Relaxed structures: SbTeSe

Films of SbTeSe with (100) faces were cut to different thicknesses. Each has the bulk's composition, and bare surfaces. Indices refer to the conventional cell of the ordered crystal (C2/m). The in-plane lattice was held at the bulk's, and all atoms relaxed.

SbTeSe (C2/m), relaxed in PBEsol:
{"group": "C2/m", "cell": {"a": 13.896, "b": 4.139, "c": 6.739, "beta": 115.07}, "sites": [["Sb", "4i", 0.234, 0, 0.2434], ["Se", "4i", 0.1282, 0, 0.4813], ["Te", "4i", 0.0843, 0.5, 0.9344]]}

The (100) surface of SbTeSe (C2/m), 6.3 Å film, relaxed in r2SCAN:
6
Lattice="6.892 0 0 0 4.2258 0 0 0 17.1128" pbc="T T F"
Te 6.027 2.113 6.747
Se 2.556 0 7.001
Sb 0.29 0 8.529
Sb 3.629 2.113 8.584
Se 1.363 2.113 10.112
Te 4.784 0 10.366

The (100) surface of SbTeSe (C2/m), 6.3 Å film, relaxed in PBEsol:
6
Lattice="6.7396 0 0 0 4.1378 0 0 0 17.1128" pbc="T T F"
Te 5.865 2.069 6.714
Se 2.536 0 6.99
Sb 0.275 0 8.512
Sb 3.557 2.069 8.601
Se 1.296 2.069 10.123
Te 4.707 0 10.399

The (100) surface of SbTeSe (C2/m), 12.5 Å film, relaxed in r2SCAN:
12
Lattice="6.892 0 0 0 4.2258 0 0 0 23.3711" pbc="T T F"
Te 6.046 2.113 6.662
Se 2.583 0 7.107
Sb 0.3 0 8.419
Sb 3.65 2.113 8.752
Se 1.365 2.113 10.107
Te 4.942 0 10.63
Te 2.896 0 12.741
Se 6.473 2.113 13.264
Sb 4.188 2.113 14.619
Sb 0.646 0 14.952
Se 5.254 0 16.264
Te 1.792 2.113 16.709

The (100) surface of SbTeSe (C2/m), 12.5 Å film, relaxed in PBEsol:
12
Lattice="6.7396 0 0 0 4.1378 0 0 0 23.3711" pbc="T T F"
Te 5.922 2.069 6.74
Se 2.652 0 7.172
Sb 0.368 0 8.506
Sb 3.686 2.069 8.832
Se 1.362 2.069 10.216
Te 4.952 0 10.726
Te 2.712 0 12.646
Se 6.302 2.069 13.155
Sb 3.978 2.069 14.539
Sb 0.557 0 14.865
Se 5.012 0 16.199
Te 1.742 2.069 16.631

The (100) surface of SbTeSe (C2/m), 18.8 Å film, relaxed in r2SCAN:
18
Lattice="6.892 0 0 0 4.2258 0 0 0 29.6294" pbc="T T F"
Te 6.073 2.113 6.591
Se 2.6 0 7.016
Sb 0.337 0 8.328
Sb 3.658 2.113 8.672
Se 1.386 2.113 10.041
Te 4.976 0 10.543
Te 3.045 0 12.651
Se 6.5 2.113 13.337
Sb 4.225 2.113 14.554
Sb 0.639 0 15.076
Se 5.257 0 16.293
Te 1.82 2.113 16.979
Te 6.781 2.113 19.086
Se 3.478 0 19.588
Sb 1.206 0 20.957
Sb 4.528 2.113 21.301
Se 2.265 2.113 22.613
Te 5.684 0 23.038

The (100) surface of SbTeSe (C2/m), 18.8 Å film, relaxed in PBEsol:
18
Lattice="6.7396 0 0 0 4.1378 0 0 0 29.6294" pbc="T T F"
Te 6.081 2.069 6.854
Se 2.758 0 7.23
Sb 0.52 0 8.623
Sb 3.81 2.069 8.891
Se 1.496 2.069 10.335
Te 5.063 0 10.773
Te 2.886 0 12.737
Se 6.365 2.069 13.277
Sb 4.098 2.069 14.611
Sb 0.659 0 15.018
Se 5.132 0 16.352
Te 1.872 2.069 16.892
Te 6.434 2.069 18.857
Se 3.262 0 19.295
Sb 0.947 0 20.738
Sb 4.237 2.069 21.007
Se 1.999 2.069 22.4
Te 5.416 0 22.775
